Computed properties of Mn2FeZn (F-43m)

Mn2FeZn was modelled from Mn2FeAl (F-43m) by replacing Al by Zn.

How was it computed?
Our DFT code relaxed the cell in r2SCAN, with our DFT code's soft PAW datasets, plane waves to 500 eV, Gaussian smearing of 0.1 eV. That geometry also served for MS-B86bl (VASP). A copy was also relaxed with the machine-learned potential PET-OMat-S.

Computing times, on virtual CPUs of a shared Intel Xeon server
Method | k-points | One run
r2SCAN (our DFT code) | 12×12×12 | 3.3 min on 2 CPUs
MS-B86bl (VASP) | 12×12×12 | not given
r2SCAN (our DFT code, second run) | 12×12×12 | 2.3 min on 1 CPU
PET-OMat-S | n/a | under 1 s on 1 CPU
PBEsol+DMFT (w2dynamics) | 18×18×18 | not given
One run is the wall time to compute the 4-atom cell from scratch, at fixed geometry with those k-points, plus any analysis of its bands, orbitals and charges, which differs between methods. DMFT's k-points and times are for primitive cells, which can have fewer atoms, and one run covers its bands and all the iterations of its loop.

r2SCAN tends to overstate a metal's moments. The formation energy's elemental references include antiferromagnetic fcc Mn. MS-B86bl is a meta-GGA “made simple”, meant for molecules on metals. Bulk Mn2FeZn was computed with parallel spins. At its relaxed geometry under PBEsol, one antiparallel start ends about 120 meV per magnetic atom higher, and no other order was tried. That test may not hold for r2SCAN, which finds much larger moments.

Where are the atoms?
data_Mn2FeZn
_symmetry_space_group_name_H-M 'F-43m'
_symmetry_Int_Tables_number 216
_cell_length_a 6.04
_cell_length_b 6.04
_cell_length_c 6.04
_cell_angle_alpha 90
_cell_angle_beta 90
_cell_angle_gamma 90
loop_
_atom_site_label
_atom_site_fract_x
_atom_site_fract_y
_atom_site_fract_z
Zn1 0.25 0.25 0.75
Mn1 0 0 0
Mn2 0.25 0.25 0.25
Fe1 0 0 0.5

What is known of its stability?
At 0 K, r2SCAN finds no imaginary vibration at the zone centre. In r2SCAN it is unstable against its elements.

What does the calculation predict?
Property | r2SCAN | PET-OMat-S | MS-B86bl
Formation energy (eV/atom) | 0.164 | 0.134 | n/a
Spin moment per atom (μB) | 2.51 | n/a | 2.45
Volume per atom (Å³) | 13.77 | 11.66 | n/a
Bulk modulus (GPa) | n/a | 104 | n/a

It has no band gap in r2SCAN, and the states at the Fermi level are mainly Mn d and Fe d. LDA in the program VASP disagrees on the spin moment per atom, giving 1.55 μB. All-electron PBEsol in the program FLEUR disagrees on the spin moment per atom, giving 1.59 μB. Dynamical mean-field theory (PBEsol+DMFT in w2dynamics; U = 6.6 eV and J = 0.82 eV on Fe d; U = 6 eV and J = 0.76 eV on Mn d) describes the paramagnet at 600 K. Such results depend on U and J. The paramagnet is a bad metal, in which d electrons of Mn scatter too strongly to form quasiparticles, so it has no mass enhancement. It has unscreened d moments of up to 3.4 μB.